Relaxed structures: La2HfRh4Ge3

In La2HfRh4Ge3, every Ge atom was replaced by Si, Sn or Pb. Each began in the structure of La2HfRh4Ge3, and the atoms and the lattice relaxed within its symmetry.

La2HfRh4Ge3 (P-4m2), relaxed in BEEF-vdW (VASP):
{"group": "P-4m2", "cell": {"a": 4.237, "c": 10.984}, "sites": [["Ge", "1b", 0.5, 0.5, 0], ["Ge", "2g", 0, 0.5, 0.6231], ["Hf", "1a", 0, 0, 0], ["La", "2g", 0, 0.5, 0.2622], ["Rh", "1c", 0.5, 0.5, 0.5], ["Rh", "1d", 0, 0, 0.5], ["Rh", "2g", 0, 0.5, 0.8541]]}

La2HfRh4Si3 (P-4m2), relaxed in PBEsol (VASP):
{"group": "P-4m2", "cell": {"a": 4.135, "c": 10.523}, "sites": [["Hf", "1a", 0, 0, 0], ["La", "2g", 0, 0.5, 0.2608], ["Rh", "1c", 0.5, 0.5, 0.5], ["Rh", "1d", 0, 0, 0.5], ["Rh", "2g", 0, 0.5, 0.8531], ["Si", "1b", 0.5, 0.5, 0], ["Si", "2g", 0, 0.5, 0.6195]]}

La2HfRh4Si3 (P-4m2), relaxed in BEEF-vdW (VASP):
{"group": "P-4m2", "cell": {"a": 4.187, "c": 10.718}, "sites": [["Hf", "1a", 0, 0, 0], ["La", "2g", 0, 0.5, 0.2612], ["Rh", "1c", 0.5, 0.5, 0.5], ["Rh", "1d", 0, 0, 0.5], ["Rh", "2g", 0, 0.5, 0.8516], ["Si", "1b", 0.5, 0.5, 0], ["Si", "2g", 0, 0.5, 0.6189]]}

La2HfRh4Sn3 (P-4m2), relaxed in PBEsol (VASP):
{"group": "P-4m2", "cell": {"a": 4.377, "c": 11.076}, "sites": [["Hf", "1a", 0, 0, 0], ["La", "2g", 0, 0.5, 0.2581], ["Rh", "1c", 0.5, 0.5, 0.5], ["Rh", "1d", 0, 0, 0.5], ["Rh", "2g", 0, 0.5, 0.8631], ["Sn", "1b", 0.5, 0.5, 0], ["Sn", "2g", 0, 0.5, 0.6279]]}

La2HfRh4Sn3 (P-4m2), relaxed in BEEF-vdW (VASP):
{"group": "P-4m2", "cell": {"a": 4.456, "c": 11.28}, "sites": [["Hf", "1a", 0, 0, 0], ["La", "2g", 0, 0.5, 0.2579], ["Rh", "1c", 0.5, 0.5, 0.5], ["Rh", "1d", 0, 0, 0.5], ["Rh", "2g", 0, 0.5, 0.8629], ["Sn", "1b", 0.5, 0.5, 0], ["Sn", "2g", 0, 0.5, 0.6277]]}

La2HfRh4Pb3 (P-4m2), relaxed in PBEsol (VASP):
{"group": "P-4m2", "cell": {"a": 4.405, "c": 11.409}, "sites": [["Hf", "1a", 0, 0, 0], ["La", "2g", 0, 0.5, 0.2571], ["Pb", "1b", 0.5, 0.5, 0], ["Pb", "2g", 0, 0.5, 0.6309], ["Rh", "1c", 0.5, 0.5, 0.5], ["Rh", "1d", 0, 0, 0.5], ["Rh", "2g", 0, 0.5, 0.8633]]}

La2HfRh4Pb3 (P-4m2), relaxed in BEEF-vdW (VASP):
{"group": "P-4m2", "cell": {"a": 4.506, "c": 11.6}, "sites": [["Hf", "1a", 0, 0, 0], ["La", "2g", 0, 0.5, 0.2568], ["Pb", "1b", 0.5, 0.5, 0], ["Pb", "2g", 0, 0.5, 0.6307], ["Rh", "1c", 0.5, 0.5, 0.5], ["Rh", "1d", 0, 0, 0.5], ["Rh", "2g", 0, 0.5, 0.8641]]}

La2HfRh4Si3 (P-4m2), held on the lattice of La2HfRh4Ge3, relaxed in r2SCAN (VASP):
{"group": "P-4m2", "cell": {"a": 4.203, "c": 10.863}, "sites": [["Hf", "1a", 0, 0, 0], ["La", "2g", 0, 0.5, 0.262], ["Rh", "1c", 0.5, 0.5, 0.5], ["Rh", "1d", 0, 0, 0.5], ["Rh", "2g", 0, 0.5, 0.854], ["Si", "1b", 0.5, 0.5, 0], ["Si", "2g", 0, 0.5, 0.6168]]}

La2HfRh4Si3 (P-4m2), held on the lattice of La2HfRh4Ge3, relaxed in PBEsol (VASP):
{"group": "P-4m2", "cell": {"a": 4.17, "c": 10.771}, "sites": [["Hf", "1a", 0, 0, 0], ["La", "2g", 0, 0.5, 0.2619], ["Rh", "1c", 0.5, 0.5, 0.5], ["Rh", "1d", 0, 0, 0.5], ["Rh", "2g", 0, 0.5, 0.8535], ["Si", "1b", 0.5, 0.5, 0], ["Si", "2g", 0, 0.5, 0.6182]]}

La2HfRh4Si3 (P-4m2), held on the lattice of La2HfRh4Ge3, relaxed in BEEF-vdW (VASP):
{"group": "P-4m2", "cell": {"a": 4.237, "c": 10.984}, "sites": [["Hf", "1a", 0, 0, 0], ["La", "2g", 0, 0.5, 0.2628], ["Rh", "1c", 0.5, 0.5, 0.5], ["Rh", "1d", 0, 0, 0.5], ["Rh", "2g", 0, 0.5, 0.8522], ["Si", "1b", 0.5, 0.5, 0], ["Si", "2g", 0, 0.5, 0.6176]]}
